Relaxed structures: SnC

In SnC, one Sn atom in 16 was replaced by Li or Ga. All runs used one cell of 32 atoms, in which the atoms and the lattice relaxed.

SnC (Fm-3m), relaxed in PBE (GPAW):
{"group": "Fm-3m", "cell": {"a": 4.79}, "sites": [["C", "4b", 0, 0, 0.5], ["Sn", "4a", 0, 0, 0]]}

SnC (Fm-3m), relaxed in r2SCAN+D3(BJ) (VASP):
{"group": "Fm-3m", "cell": {"a": 4.735}, "sites": [["C", "4b", 0, 0, 0.5], ["Sn", "4a", 0, 0, 0]]}

Li substituting for Sn in SnC (Fm-3m), 1 in 16, relaxed in PBE (GPAW):
{"group": "Im-3m", "cell": {"a": 9.545}, "sites": [["C", "8c", 0.25, 0.25, 0.25], ["C", "12d", 0, 0.25, 0.5], ["C", "12e", 0, 0, 0.2629], ["Li", "2a", 0, 0, 0], ["Sn", "6b", 0, 0, 0.5], ["Sn", "24h", 0, 0.2472, 0.2472]]}

Ga substituting for Sn in SnC (Fm-3m), 1 in 16, relaxed in PBE (GPAW):
{"group": "Im-3m", "cell": {"a": 9.538}, "sites": [["C", "8c", 0.25, 0.25, 0.25], ["C", "12d", 0, 0.25, 0.5], ["C", "12e", 0, 0, 0.2483], ["Ga", "2a", 0, 0, 0], ["Sn", "6b", 0, 0, 0.5], ["Sn", "24h", 0, 0.2483, 0.2483]]}

Ga substituting for Sn in SnC (Fm-3m), 1 in 16, relaxed in r2SCAN+D3(BJ) (VASP):
{"group": "Im-3m", "cell": {"a": 9.421}, "sites": [["C", "8c", 0.25, 0.25, 0.25], ["C", "12d", 0, 0.25, 0.5], ["C", "12e", 0, 0, 0.2478], ["Ga", "2a", 0, 0, 0], ["Sn", "6b", 0, 0, 0.5], ["Sn", "24h", 0, 0.2482, 0.2482]]}
